Magnetic moments of Ba4Ni2In2O9 (Fmmm)

The starting structure is that of Ba4Sc2Cu2O9 (Fmmm), with Cu replaced by Ni, and Sc replaced by In.

VASP relaxed the atoms and the lattice in PBE+U, with PBE PAW potentials (O, Ni_pv, In_d, Ba_sv_GW), a 520 eV cutoff, Gaussian smearing of 0.05 eV, U = 6.2 eV on Ni d and 4×4×4 k-points along the computed cell's own vectors. r2SCAN was run once at that geometry, with no U, from the same starting spins. The spins are collinear and spin–orbit coupling is left out, so no moment has an orbital part. An atom's moment is the part within a sphere round it, so the atoms' moments needn't add up to the cell's. In a test, such moments on V to Ni lay typically 0.2 to 0.4 μB from measured ordered moments. In a test, a search of spin orders like the one below ended with antiparallel spins for three in four known antiferromagnets, and with parallel ones for seven in eight ferromagnets.

Computing times, on virtual CPUs of a shared server
Method | k-points | Work | Runs | Total CPU time
PBE+U (VASP) | 4×4×4 | 1 cell of 17 atoms, relaxed | 7 | 5.1 h
r2SCAN (VASP) | 4×4×4 | 1 cell of 17 atoms, fixed geometry | 1 | 91 min
A total includes any relaxation, mostly from another method's geometry, and further runs for band edges, spin states, other properties or references, whose cells and meshes can differ.

The PBE+U formation energy is against the pure elements, each relaxed by the same method but with no U on Ni. It includes the fitted corrections of Wang et al. (2021) that the Materials Project uses: −0.687 eV for each O and −2.541 eV for each Ni. In a test on known compounds, such values lay typically 0.05 eV per atom from measured enthalpies, and over 0.18 in one case of ten. It doesn't show whether the crystal is stable against other compounds.

The crystal is orthorhombic (Fmmm). Its 17-atom cell in JSON:
{"lattice_angstrom": [[0.0, 4.3282, 7.9416], [4.2226, 0.0, 7.9416], [4.2226, 4.3282, 0.0]], "species": ["O", "O", "O", "O", "O", "O", "O", "O", "O", "Ni", "Ni", "In", "In", "Ba", "Ba", "Ba", "Ba"], "fractional": [[0.9035, 0.3086, 0.6914], [0.3086, 0.9035, 0.0965], [0.6914, 0.0965, 0.9035], [0.0965, 0.6914, 0.3086], [0.7343, 0.7343, 0.2657], [0.2657, 0.2657, 0.7343], [0.25, 0.25, 0.25], [0.75, 0.75, 0.75], [0.5, 0.5, 0.5], [0.7143, 0.2857, 0.7143], [0.2857, 0.7143, 0.2857], [0.5, 0.0, 0.0], [0.0, 0.5, 0.5], [0.8881, 0.3763, 0.1119], [0.3763, 0.8881, 0.6237], [0.6237, 0.1119, 0.3763], [0.1119, 0.6237, 0.8881]]}

Spin moments in μB, in the same order of atoms:
PBE+U: 0.09 −0.09 0.09 −0.09 0.00 0.00 0.00 0.00 0.00 1.60 −1.60 0.00 0.00 0.00 0.00 0.00 0.00
r2SCAN: 0.15 −0.15 0.15 −0.15 0.00 0.00 0.00 0.00 0.00 1.36 −1.36 0.00 0.00 0.00 0.00 0.00 0.00

Property | Method and value
Net spin moment of the 17-atom cell | PBE+U gives 0.00 μB, r2SCAN gives 0.00 μB
Formation energy | PBE+U gives −2.196 eV/atom
Volume | PBE+U gives 17.08 Å³ per atom

In PBE+U the state given has antiparallel spins that cancel, and a gap at the computed k-points. Its spins started with sizes of 3 μB on Ni. The crystal was first relaxed from a start with parallel spins, and one other pattern of signs was then tried at that geometry. That lay 67 meV per atom of Ni below the first state, so it was relaxed in its turn and is the one given. The first had parallel spins, with a net moment of 4.00 μB for this cell. An order that wasn't tried may lie lower. The relaxation kept the symmetry of the atoms and their starting spins. Any distortions of under 0.02 Å were then averaged out.